CsTi3VO9 (Pmn21)

The starting structure is that of RbTi3NbO9 (Pmn21), with Nb replaced by V, and Rb replaced by Cs.

VASP relaxed the atoms and the lattice in PBE+U, with PBE PAW potentials (O, Ti_pv, V_pv, Cs_sv), a 520 eV cutoff, Gaussian smearing of 0.05 eV, U = 3.25 eV on V d and 6×4×2 k-points along the computed cell's own vectors. r2SCAN was run once at that geometry, with no U, from the same starting spins. The spins are collinear and spin–orbit coupling is left out, so no moment has an orbital part. An atom's moment is the part within a sphere round it, so the atoms' moments needn't add up to the cell's.

Computing times, on virtual CPUs of a shared Intel Xeon server
Method | k-points | Work | Runs | Total CPU time
PBE+U (VASP) | 6×4×2 | 1 cell of 28 atoms, relaxed | 3 | 3.5 h
r2SCAN (VASP) | 6×4×2 | 1 cell of 28 atoms, fixed geometry | 1 | 2.4 h
A total includes any relaxation, mostly from another method's geometry, and further runs for band edges, spin states, other properties or references, whose cells and meshes can differ.

The PBE+U formation energy is against the pure elements, each relaxed by the same method but with no U on V. It includes the fitted corrections of Wang et al. (2021) that the Materials Project uses: −0.687 eV for each O and −1.700 eV for each V. In a test on known compounds, such values lay typically 0.05 eV per atom from measured enthalpies, and over 0.18 in one case of ten. It doesn't show whether the crystal is stable against other compounds.

The crystal is orthorhombic (Pmn21). Its 28-atom cell in fractional coordinates:
a, b, c = 3.813, 6.425, 14.981 Å; α, β, γ = 90°, 90°, 90°
O 0 0.662 0.9899
O 0 0.6639 0.5065
O 0.5 0.3361 0.0065
O 0.5 0.338 0.4899
O 0 0.0437 0.4116
O 0 0.0491 0.0917
O 0.5 0.9509 0.5917
O 0.5 0.9563 0.9116
O 0 0.8017 0.2564
O 0.5 0.1983 0.7564
O 0 0.4643 0.3584
O 0 0.4567 0.1416
O 0.5 0.5433 0.6416
O 0.5 0.5357 0.8584
O 0 0.2461 0.8962
O 0 0.244 0.5987
O 0.5 0.756 0.0987
O 0.5 0.7539 0.3962
Ti 0 0.2871 0.4648
Ti 0 0.2928 0.0384
Ti 0.5 0.7072 0.5384
Ti 0.5 0.7129 0.9648
Ti 0 0.7431 0.1247
Ti 0.5 0.2569 0.6247
V 0 0.7397 0.3707
V 0.5 0.2603 0.8707
Cs 0.5 0.1948 0.2504
Cs 0 0.8052 0.7504

Spin moments in μB, in the same order of atoms:
PBE+U: 0.00 0.00 0.00 0.00 0.00 0.00 0.00 0.00 0.00 0.00 0.00 0.00 0.00 0.00 0.00 0.00 0.00 0.00 0.00 0.00 0.00 0.00 0.00 0.00 0.00 0.00 0.00 0.00
r2SCAN: 0.00 0.00 0.00 0.00 0.00 0.00 0.00 0.00 0.00 0.00 0.00 0.00 0.00 0.00 0.00 0.00 0.00 0.00 0.00 0.00 0.00 0.00 0.00 0.00 0.00 0.00 0.00 0.00

Property | Method and value
Net spin moment of the 28-atom cell | PBE+U gives 0.00 μB, r2SCAN gives 0.00 μB
Formation energy | PBE+U gives −3.063 eV/atom
Volume | PBE+U gives 13.11 Å³ per atom

In PBE+U the state given has no atom with a moment of 0.1 μB or more, and a gap at the computed k-points. Its spins started with sizes of 0.6 μB on Ti and 3 μB on V. The crystal was first relaxed from a start with parallel spins, and one other pattern of signs was then tried at that geometry. That ended with much the same moments as the first. An order that wasn't tried may lie lower. The relaxation kept the symmetry of the atoms and their starting spins. Any distortions of under 0.02 Å were then averaged out.